Relaxed structures: InGa2As3

In InGa2As3, every As atom was replaced by P or Sb. Each began in the structure of InGa2As3, and the atoms and the lattice relaxed within its symmetry.

InGa2As3 (R3), relaxed in vdW-DF-C09 (SIESTA):
{"group": "R3", "cell": {"a": 7.152, "c": 20.446}, "sites": [["As", "3a", 0, 0, 0.2992], ["As", "3a", 0, 0, 0.6267], ["As", "3a", 0, 0, 0.9571], ["As", "9b", 0.0045, 0.3197, 0.7881], ["Ga", "3a", 0, 0, 0.8335], ["Ga", "9b", 0.0007, 0.3387, 0.3333], ["In", "3a", 0, 0, 0.17], ["In", "3a", 0, 0, 0.4974]]}

InGa2P3 (R3), relaxed in PBEsol (VASP):
{"group": "R3", "cell": {"a": 6.816, "c": 19.47}, "sites": [["Ga", "3a", 0, 0, 0.8334], ["Ga", "9b", 0.0005, 0.3383, 0.3333], ["In", "3a", 0, 0, 0.1698], ["In", "3a", 0, 0, 0.4977], ["P", "3a", 0, 0, 0.2995], ["P", "3a", 0, 0, 0.6274], ["P", "3a", 0, 0, 0.957], ["P", "9b", 0.0042, 0.3181, 0.7878]]}

InGa2P3 (R3), relaxed in vdW-DF-C09 (SIESTA):
{"group": "R3", "cell": {"a": 6.879, "c": 19.687}, "sites": [["Ga", "3a", 0, 0, 0.1665], ["Ga", "9b", 0.0049, 0.3337, 0], ["In", "3a", 0, 0, 0.5023], ["In", "3a", 0, 0, 0.8301], ["P", "3a", 0, 0, 0.043], ["P", "3a", 0, 0, 0.3728], ["P", "3a", 0, 0, 0.7007], ["P", "9b", 0.019, 0.348, 0.8788]]}

InGa2Sb3 (R3), relaxed in vdW-DF-C09 (SIESTA):
{"group": "R3", "cell": {"a": 7.685, "c": 21.986}, "sites": [["Ga", "3a", 0, 0, 0.1662], ["Ga", "9b", 0.005, 0.3338, 0.0002], ["In", "3a", 0, 0, 0.5026], ["In", "3a", 0, 0, 0.8298], ["Sb", "3a", 0, 0, 0.0429], ["Sb", "3a", 0, 0, 0.3739], ["Sb", "3a", 0, 0, 0.7013], ["Sb", "9b", 0.0166, 0.3453, 0.8782]]}

InGa2P3 (R3), held on the lattice of InGa2As3, relaxed in PBEsol (VASP):
{"group": "R3", "cell": {"a": 7.088, "c": 20.246}, "sites": [["Ga", "3a", 0, 0, 0.8322], ["Ga", "9b", 0.0015, 0.3377, 0.3337], ["In", "3a", 0, 0, 0.1683], ["In", "3a", 0, 0, 0.4983], ["P", "3a", 0, 0, 0.2982], ["P", "3a", 0, 0, 0.6279], ["P", "3a", 0, 0, 0.9573], ["P", "9b", 0.0026, 0.3184, 0.7883]]}

InGa2P3 (R3), held on the lattice of InGa2As3, relaxed in vdW-DF-C09 (SIESTA):
{"group": "R3", "cell": {"a": 7.152, "c": 20.449}, "sites": [["Ga", "3a", 0, 0, 0.1674], ["Ga", "9b", 0.0046, 0.3348, 0.9997], ["In", "3a", 0, 0, 0.5018], ["In", "3a", 0, 0, 0.8315], ["P", "3a", 0, 0, 0.0428], ["P", "3a", 0, 0, 0.3725], ["P", "3a", 0, 0, 0.7019], ["P", "9b", 0.0174, 0.3479, 0.8784]]}
